Monoclinic AgAlB4C4 from first principles

AgAlB4C4 was built from AgInB4C4 (P2/m; itself made from MgB2C2 by substitution) by replacing In by Al.

Structure relaxed by PBE in the program VASP. Relaxed separately: the machine-learned potential PET-MAD-S 1.6.

Computing times, on virtual CPUs of a shared server
Method | k-points | One run
PBE (VASP) | 7×12×4 | 2.9 min on 2 CPUs
PET-MAD-S 1.6 | n/a | under 1 s on 1 CPU
One run is the wall time to compute the 10-atom cell from scratch, at fixed geometry with those k-points, plus any analysis of its bands, orbitals and charges, which differs between methods.

The cell's proportions changed by 30% as it relaxed. The formation energy's elemental references include diamond-cubic C.

Band gap (eV): PBE gives 0.19
Formation energy (eV/atom): PBE gives 0.049, PET-MAD-S 1.6 gives −0.011
Volume per atom (Å³): PBE gives 9.69, PET-MAD-S 1.6 gives 9.60
Bulk modulus (GPa): PET-MAD-S 1.6 gives 151

At 0 K, PET-MAD-S 1.6 finds no imaginary vibration in a supercell of 80 atoms. In PBE it is unstable against its elements.

data_AgAlB4C4
_symmetry_space_group_name_H-M 'P2/m'
_symmetry_Int_Tables_number 10
_cell_length_a 4.718
_cell_length_b 2.769
_cell_length_c 7.657
_cell_angle_alpha 90
_cell_angle_beta 104.39
_cell_angle_gamma 90
loop_
_atom_site_label
_atom_site_fract_x
_atom_site_fract_y
_atom_site_fract_z
B1 0.2283 0.5 0.2302
B2 0.6984 0 0.2043
C1 0.1286 0.5 0.8009
C2 0.3751 0 0.2141
Ag1 0 0.5 0.5
Al1 0 0 0